Relaxed structures: Ba2WO5

In Ba2WO5, one Ba atom in 8 (site 1 of 2) was replaced by Ca or Gd. All runs used one cell of 32 atoms, in which the atoms and the lattice relaxed.

Ba2WO5 (Pnma), relaxed in BLYP (SIESTA):
{"group": "Pnma", "cell": {"a": 7.646, "b": 5.873, "c": 11.796}, "sites": [["Ba", "4c", 0.023, 0.25, 0.2136], ["Ba", "4c", 0.1777, 0.75, 0.4159], ["O", "4a", 0, 0, 0], ["O", "4c", 0.0321, 0.75, 0.1945], ["O", "4c", 0.2288, 0.25, 0.4068], ["O", "8d", 0.1772, 0.0117, 0.6113], ["W", "4c", 0.1775, 0.75, 0.0638]]}

Ca substituting for Ba (site 1 of 2) in Ba2WO5 (Pnma), 1 in 8, relaxed in HSE06 (VASP):
32
Lattice="-0.0083 -5.7151 -0.0254 -7.4483 -0.0105 0.0425 0.0675 -0.0509 -11.322" pbc="T T T"
W -1.263 -4.283 -10.651
Ba -4.976 -4.332 -10.407
O -5.37 -1.46 -10.307
O -2.303 -5.684 -10.101
O -2.367 -2.947 -10.062
O -0.161 -4.279 -9.156
Ba -0.105 -1.422 -8.89
Ba -3.828 -1.506 -8.073
O -3.956 -4.506 -7.881
O -6.01 -2.947 -6.864
O -6.203 -5.644 -6.787
O -1.644 -1.381 -6.696
Ba -1.272 -4.315 -6.613
W -4.975 -4.354 -6.329
O -3.527 -3.069 -5.73
O -3.795 -0.265 -5.617
W -2.367 -1.477 -4.894
Ba -5.992 -1.481 -4.6
O -5.524 -4.311 -4.457
O -1.079 -2.719 -4.486
O -1.571 -5.711 -4.225
O -3.443 -1.881 -3.419
Ca -3.712 -4.156 -3.026
Ba -7.37 -4.263 -2.496
O -7.272 -1.364 -2.223
O -5.111 -2.82 -1.353
O -4.999 -0.077 -1.393
O -2.143 -4.235 -1.137
Ba -2.364 -1.374 -1.028
W -6.123 -1.4 -0.781
O -7.423 -5.636 -0.055
O -0.054 -2.797 -0.077

Ca substituting for Ba (site 1 of 2) in Ba2WO5 (Pnma), 1 in 8, relaxed in PBEsol (VASP):
32
Lattice="-0.0072 -5.6768 -0.0244 -7.3694 -0.009 0.0399 0.0632 -0.0487 -11.261" pbc="T T T"
W -1.25 -4.259 -10.58
Ba -4.902 -4.304 -10.36
O -5.282 -1.44 -10.254
O -2.3 -5.67 -10.016
O -2.36 -2.912 -9.974
O -0.125 -4.256 -9.085
Ba -0.098 -1.418 -8.833
Ba -3.792 -1.492 -8.033
O -3.893 -4.463 -7.86
O -6.16 -5.627 -6.778
O -5.988 -2.908 -6.847
O -1.606 -1.354 -6.67
Ba -1.254 -4.283 -6.583
W -4.933 -4.323 -6.305
O -3.497 -3.013 -5.71
O -3.759 -0.231 -5.58
W -2.338 -1.466 -4.863
Ba -5.938 -1.472 -4.579
O -1.035 -2.714 -4.461
O -5.492 -4.269 -4.43
O -1.544 -5.642 -4.18
O -3.422 -1.88 -3.381
Ca -3.675 -4.152 -3.006
Ba -7.293 -4.236 -2.483
O -7.23 -1.363 -2.232
O -5.036 -2.825 -1.365
O -4.926 -0.064 -1.43
O -2.148 -4.208 -1.123
Ba -2.363 -1.374 -1.008
W -6.057 -1.394 -0.789
O -7.341 -5.599 -0.059
O -0.048 -2.777 -0.07

Ca substituting for Ba (site 1 of 2) in Ba2WO5 (Pnma), 1 in 8, relaxed in r2SCAN (VASP):
32
Lattice="-0.0087 -5.7215 -0.0243 -7.4255 -0.011 0.0364 0.0579 -0.0485 -11.3458" pbc="T T T"
W -1.258 -4.291 -10.661
Ba -4.937 -4.337 -10.444
O -5.324 -1.453 -10.354
O -2.308 -5.698 -10.092
O -2.363 -2.943 -10.051
O -0.136 -4.29 -9.166
Ba -0.097 -1.427 -8.899
Ba -3.819 -1.502 -8.101
O -3.925 -4.492 -7.905
O -6.025 -2.945 -6.899
O -6.186 -5.664 -6.838
O -1.623 -1.375 -6.696
Ba -1.268 -4.313 -6.634
W -4.97 -4.354 -6.355
O -3.534 -3.053 -5.741
O -3.786 -0.241 -5.622
W -2.371 -1.473 -4.893
Ba -6.002 -1.478 -4.615
O -5.541 -4.313 -4.481
O -1.083 -2.731 -4.476
O -1.575 -5.702 -4.204
O -3.463 -1.882 -3.42
Ca -3.694 -4.183 -3.06
Ba -7.352 -4.272 -2.505
O -7.279 -1.379 -2.238
O -5.086 -2.835 -1.383
O -4.983 -0.074 -1.446
O -2.165 -4.24 -1.119
Ba -2.388 -1.383 -1.021
W -6.104 -1.407 -0.802
O -7.399 -5.645 -0.062
O -0.045 -2.803 -0.07
